Relaxed structures: Cu2HgSnSe4

In Cu2HgSnSe4, one Sn atom in 4 was replaced by Al, Ga or Ge. All runs used one cell of 32 atoms, in which the atoms and the lattice relaxed.

Cu2HgSnSe4 (I-42m), relaxed in r2SCANh:
{"group": "I-42m", "cell": {"a": 5.862, "c": 11.436}, "sites": [["Cu", "4d", 0, 0.5, 0.25], ["Hg", "2a", 0, 0, 0], ["Se", "8i", 0.2419, 0.2419, 0.6402], ["Sn", "2b", 0, 0, 0.5]]}

Al substituting for Sn in Cu2HgSnSe4 (I-42m), 1 in 4, relaxed in r2SCAN:
{"group": "I-4m2", "cell": {"a": 8.218, "c": 22.956}, "sites": [["Al", "2b", 0, 0, 0.5], ["Cu", "16j", 0.2461, 0.2477, 0.6228], ["Hg", "4e", 0, 0, 0.2479], ["Hg", "4f", 0, 0.5, 0.5041], ["Se", "8i", 0, 0.2288, 0.566], ["Se", "8i", 0, 0.2446, 0.0704], ["Se", "8i", 0, 0.2553, 0.3207], ["Se", "8i", 0, 0.2591, 0.8224], ["Sn", "2a", 0, 0, 0], ["Sn", "2c", 0, 0.5, 0.25], ["Sn", "2d", 0, 0.5, 0.75]]}

Al substituting for Sn in Cu2HgSnSe4 (I-42m), 1 in 4, relaxed in PBEsol:
{"group": "I-4m2", "cell": {"a": 8.149, "c": 22.843}, "sites": [["Al", "2b", 0, 0, 0.5], ["Cu", "16j", 0.2461, 0.2481, 0.623], ["Hg", "4e", 0, 0, 0.2482], ["Hg", "4f", 0, 0.5, 0.5031], ["Se", "8i", 0, 0.2311, 0.5666], ["Se", "8i", 0, 0.2466, 0.0714], ["Se", "8i", 0, 0.2532, 0.3217], ["Se", "8i", 0, 0.2567, 0.8231], ["Sn", "2a", 0, 0, 0], ["Sn", "2c", 0, 0.5, 0.25], ["Sn", "2d", 0, 0.5, 0.75]]}

Al substituting for Sn in Cu2HgSnSe4 (I-42m), 1 in 4, relaxed in HSE06:
{"group": "I-4m2", "cell": {"a": 8.261, "c": 22.938}, "sites": [["Al", "2b", 0, 0, 0.5], ["Cu", "16j", 0.246, 0.2487, 0.6227], ["Hg", "4e", 0, 0, 0.2489], ["Hg", "4f", 0, 0.5, 0.5047], ["Se", "8i", 0, 0.229, 0.5653], ["Se", "8i", 0, 0.2438, 0.0688], ["Se", "8i", 0, 0.2568, 0.3195], ["Se", "8i", 0, 0.2589, 0.8204], ["Sn", "2a", 0, 0, 0], ["Sn", "2c", 0, 0.5, 0.25], ["Sn", "2d", 0, 0.5, 0.75]]}

Ga substituting for Sn in Cu2HgSnSe4 (I-42m), 1 in 4, relaxed in r2SCAN:
{"group": "I-4m2", "cell": {"a": 8.222, "c": 22.961}, "sites": [["Cu", "16j", 0.2461, 0.248, 0.6229], ["Ga", "2b", 0, 0, 0.5], ["Hg", "4e", 0, 0, 0.2483], ["Hg", "4f", 0, 0.5, 0.5043], ["Se", "8i", 0, 0.2303, 0.5667], ["Se", "8i", 0, 0.2448, 0.0703], ["Se", "8i", 0, 0.2556, 0.3209], ["Se", "8i", 0, 0.2588, 0.8223], ["Sn", "2a", 0, 0, 0], ["Sn", "2c", 0, 0.5, 0.25], ["Sn", "2d", 0, 0.5, 0.75]]}

Ga substituting for Sn in Cu2HgSnSe4 (I-42m), 1 in 4, relaxed in PBEsol:
{"group": "I-4m2", "cell": {"a": 8.153, "c": 22.842}, "sites": [["Cu", "16j", 0.2461, 0.2484, 0.6231], ["Ga", "2b", 0, 0, 0.5], ["Hg", "4e", 0, 0, 0.2485], ["Hg", "4f", 0, 0.5, 0.5034], ["Se", "8i", 0, 0.2323, 0.5673], ["Se", "8i", 0, 0.2468, 0.0713], ["Se", "8i", 0, 0.2534, 0.3217], ["Se", "8i", 0, 0.2564, 0.823], ["Sn", "2a", 0, 0, 0], ["Sn", "2c", 0, 0.5, 0.25], ["Sn", "2d", 0, 0.5, 0.75]]}

Ga substituting for Sn in Cu2HgSnSe4 (I-42m), 1 in 4, relaxed in HSE06:
{"group": "I-4m2", "cell": {"a": 8.267, "c": 22.937}, "sites": [["Cu", "16j", 0.2461, 0.2487, 0.6228], ["Ga", "2b", 0, 0, 0.5], ["Hg", "4e", 0, 0, 0.249], ["Hg", "4f", 0, 0.5, 0.5047], ["Se", "8i", 0, 0.2307, 0.5659], ["Se", "8i", 0, 0.2439, 0.0688], ["Se", "8i", 0, 0.257, 0.3195], ["Se", "8i", 0, 0.2587, 0.8203], ["Sn", "2a", 0, 0, 0], ["Sn", "2c", 0, 0.5, 0.25], ["Sn", "2d", 0, 0.5, 0.75]]}

Ge substituting for Sn in Cu2HgSnSe4 (I-42m), 1 in 4, relaxed in r2SCAN:
{"group": "I-4m2", "cell": {"a": 8.274, "c": 22.736}, "sites": [["Cu", "16j", 0.2462, 0.2467, 0.6233], ["Ge", "2b", 0, 0, 0.5], ["Hg", "4e", 0, 0, 0.2463], ["Hg", "4f", 0, 0.5, 0.5007], ["Se", "8i", 0, 0.2299, 0.5664], ["Se", "8i", 0, 0.243, 0.071], ["Se", "8i", 0, 0.2544, 0.3201], ["Se", "8i", 0, 0.2614, 0.8234], ["Sn", "2a", 0, 0, 0], ["Sn", "2c", 0, 0.5, 0.25], ["Sn", "2d", 0, 0.5, 0.75]]}

Ge substituting for Sn in Cu2HgSnSe4 (I-42m), 1 in 4, relaxed in PBEsol:
{"group": "I-4m2", "cell": {"a": 8.208, "c": 22.595}, "sites": [["Cu", "16j", 0.2462, 0.2469, 0.6234], ["Ge", "2b", 0, 0, 0.5], ["Hg", "4e", 0, 0, 0.2465], ["Hg", "4f", 0, 0.5, 0.5006], ["Se", "8i", 0, 0.2322, 0.5673], ["Se", "8i", 0, 0.245, 0.0718], ["Se", "8i", 0, 0.2523, 0.3209], ["Se", "8i", 0, 0.2593, 0.8242], ["Sn", "2a", 0, 0, 0], ["Sn", "2c", 0, 0.5, 0.25], ["Sn", "2d", 0, 0.5, 0.75]]}

Ge substituting for Sn in Cu2HgSnSe4 (I-42m), 1 in 4, relaxed in HSE06:
{"group": "I-4m2", "cell": {"a": 8.283, "c": 22.874}, "sites": [["Cu", "16j", 0.2459, 0.2467, 0.6234], ["Ge", "2b", 0, 0, 0.5], ["Hg", "4e", 0, 0, 0.2467], ["Hg", "4f", 0, 0.5, 0.0001], ["Se", "8i", 0, 0.2288, 0.5647], ["Se", "8i", 0, 0.2413, 0.0695], ["Se", "8i", 0, 0.2557, 0.3184], ["Se", "8i", 0, 0.2622, 0.8215], ["Sn", "2a", 0, 0, 0], ["Sn", "2c", 0, 0.5, 0.25], ["Sn", "2d", 0, 0.5, 0.75]]}
